LiSbS2 (I-42d)

This crystal was built from CuAsS2 (I-42d; itself made from CuAsSe2 by substitution) by replacing Cu by Li, then replacing As by Sb.

How was it computed?
The geometry is from PBEsol (GPAW, 550 eV cutoff) under symmetry constraints. Values from the machine-learned potential SevenNet-l3i5 follow a separate relaxation.

Computing times, on virtual CPUs of a shared server
Method | k-points | One run
PBEsol (GPAW) | 10×10×10 | 5.8 min on 8 CPUs
SevenNet-l3i5 | n/a | under 1 s on 1 CPU
One run is the wall time to compute the 8-atom cell from scratch, at fixed geometry with those k-points, plus any analysis of its bands, orbitals and charges, which differs between methods.

A machine-learned potential finds that this structure, once disturbed, distorts and gains at least 142 meV per atom. The formation energy's elemental references include the S8 molecule.

Where are the atoms?
The crystal is tetragonal (I-42d). Its primitive cell in extended XYZ format, in Å:
8
Lattice="-2.8271 2.8271 6.3049 2.8271 -2.8271 6.3049 2.8271 2.8271 -6.3049" pbc="T T T"
S -1.285 1.414 7.881
S 1.414 1.542 -1.576
S 4.112 1.414 1.576
S 1.414 1.285 4.729
Li 2.827 0 3.152
Li 0 0 6.305
Sb 0 2.827 3.152
Sb 0 0 0

Li has 4 S at 2.48 Å; Sb has 4 S at 2.62 Å.

What does the calculation predict?
Property | PBEsol | SevenNet-l3i5
Band gap (eV) | 0.33 | n/a
Formation energy (eV/atom) | −0.502 | −0.535
Volume per atom (Å³) | 25.20 | 26.25

In PBEsol the gap is indirect; the valence edge is mainly S p and Sb s; the conduction edge is mainly Sb p and S p.

What has been measured?
A sample of this composition has been made, with a cell that fits C2/c (Huber et al., 2014).

What is known of its stability?
At 0 K, SevenNet-l3i5 finds it unstable, with imaginary vibration at the zone centre (down to 149i cm⁻¹).